Relaxed structures: NbCo3

One point defect at a time was put into NbCo3: Co vacancy (site 2 of 5); Co vacancy (site 3 of 5); Co vacancy (site 5 of 5). The perfect cell has 36 atoms. Its lattice was held, and the atoms relaxed.

NbCo3 (P3m1), spin-polarized, not the ground state, relaxed in PBEsol:
{"group": "P3m1", "cell": {"a": 4.638, "c": 7.59}, "sites": [["Co", "1b", "1/3", "2/3", 0.4448], ["Co", "1c", "2/3", "1/3", 0.4988], ["Co", "1c", "2/3", "1/3", 0.9946], ["Co", "3d", 0.0066, 0.5033, 0.7471], ["Co", "3d", 0.3318, 0.1659, 0.2506], ["Nb", "1a", 0, 0, 0.5473], ["Nb", "1a", 0, 0, 0.9262], ["Nb", "1b", "1/3", "2/3", 0.0951]]}

NbCo3 (P3m1), spin-polarized, not the ground state, relaxed in r2SCAN (doubtful):
{"group": "P3m1", "cell": {"a": 4.733, "c": 7.752}, "sites": [["Co", "1b", "1/3", "2/3", 0.0026], ["Co", "1b", "1/3", "2/3", 0.4995], ["Co", "1c", "2/3", "1/3", 0.5636], ["Co", "3d", 0.164, 0.328, 0.7462], ["Co", "3d", 0.5047, 0.0093, 0.2534], ["Nb", "1a", 0, 0, 0.0631], ["Nb", "1a", 0, 0, 0.4481], ["Nb", "1c", "2/3", "1/3", 0.9242]]}

A neutral Co vacancy (site 2 of 5) in NbCo3 (P3m1), 36-atom cell, spin-polarized, not the ground state, relaxed in PBEsol:
{"group": "P31m", "cell": {"a": 8.033, "c": 7.59}, "sites": [["Co", "1a", 0, 0, 0.4978], ["Co", "2b", "1/3", "2/3", 0.0061], ["Co", "2b", "1/3", "2/3", 0.5013], ["Co", "3c", 0, 0.165, 0.7542], ["Co", "3c", 0, 0.669, 0.5546], ["Co", "3c", 0, 0.8334, 0.2403], ["Co", "6d", 0.1634, 0.6686, 0.2533], ["Co", "6d", 0.166, 0.4983, 0.7506], ["Nb", "3c", 0, 0.3331, 0.4575], ["Nb", "3c", 0, 0.3346, 0.0729], ["Nb", "3c", 0, 0.6655, 0.9069]]}

A neutral Co vacancy (site 2 of 5) in NbCo3 (P3m1), 36-atom cell, spin-polarized, not the ground state, relaxed in r2SCAN (doubtful):
{"group": "P31m", "cell": {"a": 8.199, "c": 7.752}, "sites": [["Co", "1a", 0, 0, 0.5027], ["Co", "2b", "1/3", "2/3", 0.4995], ["Co", "2b", "1/3", "2/3", 0.9968], ["Co", "3c", 0, 0.1665, 0.7554], ["Co", "3c", 0, 0.3351, 0.4377], ["Co", "3c", 0, 0.8347, 0.248], ["Co", "6d", 0.161, 0.4956, 0.7466], ["Co", "6d", 0.1633, 0.6668, 0.2527], ["Nb", "3c", 0, 0.3293, 0.0779], ["Nb", "3c", 0, 0.6653, 0.9347], ["Nb", "3c", 0, 0.6709, 0.5508]]}

A neutral Co vacancy (site 3 of 5) in NbCo3 (P3m1), 36-atom cell, spin-polarized, not the ground state, relaxed in PBEsol:
35
Lattice="0 0 7.5902 0 8.0332 0 -6.957 -4.0166 0" pbc="T T T"
Co -4.638 -2.582 0.019
Co -6.945 1.345 0.024
Co -2.331 1.345 0.024
Nb -4.638 0.011 0.568
Nb -2.303 4.001 0.553
Nb -0.016 8.018 0.553
Co -5.829 -1.982 1.94
Co -3.447 -1.982 1.94
Co -2.316 -0.022 1.898
Co -5.771 2.035 1.918
Co -3.505 2.035 1.918
Co -1.142 2.027 1.917
Co -4.638 4.034 1.917
Co -0.003 3.995 1.898
Co -1.177 6.043 1.917
Nb -6.938 -4.004 3.44
Nb -2.338 4.029 3.44
Nb -4.638 -0.014 3.454
Co -6.936 1.308 3.801
Co -2.34 1.308 3.801
Co -4.638 -2.594 3.858
Co -4.638 2.643 4.212
Co -0.051 2.698 4.218
Co -2.268 6.715 4.218
Co -5.79 -3.277 5.702
Co -5.762 0.526 5.698
Co -3.514 0.526 5.698
Co -1.15 0.646 5.676
Co -6.862 2.672 5.671
Co -2.414 2.672 5.671
Co -1.169 4.662 5.676
Co -3.486 4.756 5.702
Nb -0.002 2.642 6.865
Nb -4.638 2.706 6.885
Nb -2.317 6.658 6.865

A neutral Co vacancy (site 3 of 5) in NbCo3 (P3m1), 36-atom cell, spin-polarized, not the ground state, relaxed in r2SCAN (doubtful):
35
Lattice="0 0 7.7519 0 8.1986 0 -7.1002 -4.0993 0" pbc="T T T"
Co -2.357 1.382 0
Co -0.009 5.481 0
Nb -7.092 4.09 0.461
Nb -2.375 4.09 0.461
Nb -4.733 0.007 0.552
Co -5.945 -2.048 1.961
Co -2.363 -0.051 1.958
Co -5.88 2.069 1.96
Co -3.587 2.069 1.96
Co -1.163 2.056 1.972
Co -0.003 4.048 1.958
Co -4.733 4.081 2.014
Co -3.522 6.151 1.961
Co -1.203 6.155 1.972
Nb -7.091 -4.083 3.46
Nb -4.733 -0.004 3.522
Nb -2.376 4.116 3.46
Co -4.733 -2.573 3.946
Co -7.057 1.352 3.884
Co -2.41 1.352 3.884
Co -0.058 2.715 4.355
Co -4.733 2.793 4.384
Co -2.308 6.814 4.355
Co -5.92 -3.367 5.777
Co -5.876 0.561 5.811
Co -3.591 0.561 5.811
Co -1.156 0.664 5.763
Co -7.087 2.736 5.777
Co -2.38 2.736 5.777
Co -3.547 4.831 5.777
Co -1.211 4.763 5.763
Nb -7.051 -1.361 7.15
Nb -2.415 -1.361 7.15
Nb -4.733 2.711 7.157
Co -4.733 -2.686 7.7

A neutral Co vacancy (site 5 of 5) in NbCo3 (P3m1), 36-atom cell, spin-polarized, not the ground state, relaxed in PBEsol:
{"group": "P31m", "cell": {"a": 8.033, "c": 7.59}, "sites": [["Co", "2b", "1/3", "2/3", 0.5552], ["Co", "3c", 0, 0.1627, 0.2524], ["Co", "3c", 0, 0.332, 0.0053], ["Co", "3c", 0, 0.3375, 0.5014], ["Co", "3c", 0, 0.5012, 0.7509], ["Co", "6d", 0.1676, 0.8307, 0.7496], ["Co", "6d", 0.1696, 0.5037, 0.253], ["Nb", "1a", 0, 0, 0.8915], ["Nb", "2b", "1/3", "2/3", 0.9065], ["Nb", "3c", 0, 0.6679, 0.0735], ["Nb", "3c", 0, 0.6684, 0.4545]]}

A neutral Co vacancy (site 5 of 5) in NbCo3 (P3m1), 36-atom cell, spin-polarized, not the ground state, relaxed in r2SCAN (doubtful):
{"group": "P31m", "cell": {"a": 8.199, "c": 7.752}, "sites": [["Co", "2b", "1/3", "2/3", 0.4373], ["Co", "3c", 0, 0.495, 0.2513], ["Co", "3c", 0, 0.6604, 0.4997], ["Co", "3c", 0, 0.666, 0.9973], ["Co", "3c", 0, 0.838, 0.7467], ["Co", "6d", 0.1656, 0.3337, 0.2541], ["Co", "6d", 0.1706, 0.6662, 0.7459], ["Nb", "1a", 0, 0, 0.0856], ["Nb", "2b", "1/3", "2/3", 0.0734], ["Nb", "3c", 0, 0.3303, 0.5509], ["Nb", "3c", 0, 0.3319, 0.9368]]}
